Crystal record: LaCuAg3Si2 (Amm2)

This crystal was built from LaAg4Si2 (Cmmm) by replacing 25% of the Ag by Cu in an ordered pattern.

VASP relaxed the cell in r2SCAN, with PBE PAW potentials (Si, Cu, Ag, La), a 500 eV cutoff, Gaussian smearing of 0.1 eV. A copy was also relaxed with PBEsol (VASP) and the machine-learned potential PET-OMat-S.

Computing times, on virtual CPUs of a shared Intel Xeon server
Method | k-points | One run
r2SCAN (VASP) | 9×9×9 | not given
r2SCAN (GPAW) | 9×9×9 | 5.8 min on 8 CPUs
PBEsol (VASP) | 9×9×9 | not given
OFR2 (VASP) | 9×9×9 | not given
PET-OMat-S | n/a | under 1 s on 1 CPU
One run is the wall time to compute the 7-atom cell from scratch, at fixed geometry with those k-points, plus any analysis of its bands, orbitals and charges, which differs between methods.

The density of states is a broadened average over interpolated bands, and can be 20% or more from the value at the Fermi level itself.

The crystal is orthorhombic (Amm2). Its primitive cell in POSCAR format:
LaCuAg3Si2
1.0
-4.2017 0 0
0 -2.1594 7.0404
0 2.1563 7.0414
Si Cu Ag La
2 1 3 1
Direct
0.5 0.589 0.589
0.5 0.4195 0.4195
0 0.6761 0.6761
0 0.3154 0.3154
0.5 0.815 0.815
0.5 0.1821 0.1821
0 0.0029 0.0029

At 0 K, PET-OMat-S finds no imaginary vibration in a supercell of 14 atoms.

Formation energy (eV/atom): r2SCAN gives −0.305, PBEsol gives −0.343, PET-OMat-S gives −0.310
Volume per atom (Å³): r2SCAN gives 18.24, PBEsol gives 17.65, PET-OMat-S gives 18.47
Bulk modulus (GPa): PET-OMat-S gives 91
Density of states at E_F (states/eV per atom): r2SCAN gives 0.32, PBEsol gives 0.33

It has no band gap in r2SCAN.